Relaxed structures: VRh3Ga2

Films of VRh3Ga2 with (110) faces were cut to different thicknesses. Each has the bulk's composition, and bare surfaces. The in-plane lattice was held at the bulk's, and all atoms relaxed.

VRh3Ga2 (P4/mmm), relaxed in PBEsol:
{"group": "P4/mmm", "cell": {"a": 2.837, "c": 9.949}, "sites": [["Ga", "2g", 0, 0, 0.3361], ["Rh", "1d", 0.5, 0.5, 0.5], ["Rh", "2h", 0.5, 0.5, 0.1727], ["V", "1a", 0, 0, 0]]}

The (110) surface of VRh3Ga2 (P4/mmm), 4.0 Å film, relaxed in r2SCAN:
12
Lattice="9.933 0 0 0 4.0378 0 0 0 15.0059" pbc="T T F"
Ga 3.373 2.019 6.364
Ga 6.56 2.019 6.364
Rh 4.966 0 6.508
Rh 1.753 0 6.57
Rh 8.18 0 6.57
V 0 2.019 6.772
V 0 0 8.234
Rh 1.753 2.019 8.435
Rh 8.18 2.019 8.435
Rh 4.966 2.019 8.498
Ga 3.373 0 8.642
Ga 6.56 0 8.642

The (110) surface of VRh3Ga2 (P4/mmm), 4.0 Å film, relaxed in PBEsol:
12
Lattice="9.9494 0 0 0 4.0119 0 0 0 15.0059" pbc="T T F"
Ga 3.375 2.006 6.361
Ga 6.574 2.006 6.361
Rh 4.975 0 6.52
Rh 1.744 0 6.579
Rh 8.205 0 6.579
V 0 2.006 6.761
V 0 0 8.245
Rh 1.744 2.006 8.427
Rh 8.205 2.006 8.427
Rh 4.975 2.006 8.486
Ga 3.375 0 8.645
Ga 6.574 0 8.645

The (110) surface of VRh3Ga2 (P4/mmm), 6.0 Å film, relaxed in r2SCAN:
18
Lattice="9.933 0 0 0 4.0378 0 0 0 17.0117" pbc="T T F"
Ga 3.341 2.019 6.253
Ga 6.592 2.019 6.253
Rh 4.966 0 6.453
Rh 1.739 0 6.599
Rh 8.194 0 6.599
V 0 2.019 6.842
V 0 0 8.506
Ga 3.423 0 8.506
Ga 6.51 0 8.506
Rh 1.798 2.019 8.506
Rh 4.966 2.019 8.506
Rh 8.135 2.019 8.506
V 0 2.019 10.17
Rh 1.739 0 10.412
Rh 8.194 0 10.412
Rh 4.966 0 10.558
Ga 3.341 2.019 10.758
Ga 6.592 2.019 10.758

The (110) surface of VRh3Ga2 (P4/mmm), 6.0 Å film, relaxed in PBEsol:
18
Lattice="9.9494 0 0 0 4.0119 0 0 0 17.0117" pbc="T T F"
Ga 3.348 2.006 6.263
Ga 6.601 2.006 6.263
Rh 4.975 0 6.468
Rh 1.737 0 6.615
Rh 8.213 0 6.615
V 0 2.006 6.834
V 0 0 8.506
Ga 3.425 0 8.506
Ga 6.525 0 8.506
Rh 1.778 2.006 8.506
Rh 4.975 2.006 8.506
Rh 8.171 2.006 8.506
V 0 2.006 10.178
Rh 1.737 0 10.397
Rh 8.213 0 10.397
Rh 4.975 0 10.543
Ga 3.348 2.006 10.749
Ga 6.601 2.006 10.749

The (110) surface of VRh3Ga2 (P4/mmm), 8.0 Å film, relaxed in r2SCAN:
24
Lattice="9.933 0 0 0 4.0378 0 0 0 19.0176" pbc="T T F"
Ga 3.284 2.019 6.224
Ga 6.649 2.019 6.224
Rh 4.966 0 6.365
Rh 1.604 0 6.606
Rh 8.329 0 6.606
V 0 2.019 6.955
Ga 3.432 0 8.381
Ga 6.501 0 8.381
Rh 1.855 2.019 8.531
Rh 4.966 2.019 8.474
Rh 8.078 2.019 8.531
V 0 0 8.658
V 0 2.019 10.359
Rh 1.855 0 10.487
Rh 4.966 0 10.544
Rh 8.078 0 10.487
Ga 3.432 2.019 10.636
Ga 6.501 2.019 10.636
V 0 0 12.063
Rh 1.604 2.019 12.412
Rh 8.329 2.019 12.412
Rh 4.966 2.019 12.653
Ga 3.284 0 12.794
Ga 6.649 0 12.794

The (110) surface of VRh3Ga2 (P4/mmm), 8.0 Å film, relaxed in PBEsol:
24
Lattice="9.9494 0 0 0 4.0119 0 0 0 19.0176" pbc="T T F"
Ga 3.291 2.006 6.236
Ga 6.659 2.006 6.236
Rh 4.975 0 6.39
Rh 1.603 0 6.621
Rh 8.346 0 6.621
V 0 2.006 6.948
Ga 3.431 0 8.392
Ga 6.519 0 8.392
Rh 1.837 2.006 8.535
Rh 4.975 2.006 8.481
Rh 8.112 2.006 8.535
V 0 0 8.654
V 0 2.006 10.364
Rh 1.837 0 10.482
Rh 4.975 0 10.536
Rh 8.112 0 10.482
Ga 3.431 2.006 10.625
Ga 6.519 2.006 10.625
V 0 0 12.069
Rh 1.603 2.006 12.396
Rh 8.346 2.006 12.396
Rh 4.975 2.006 12.628
Ga 3.291 0 12.781
Ga 6.659 0 12.781
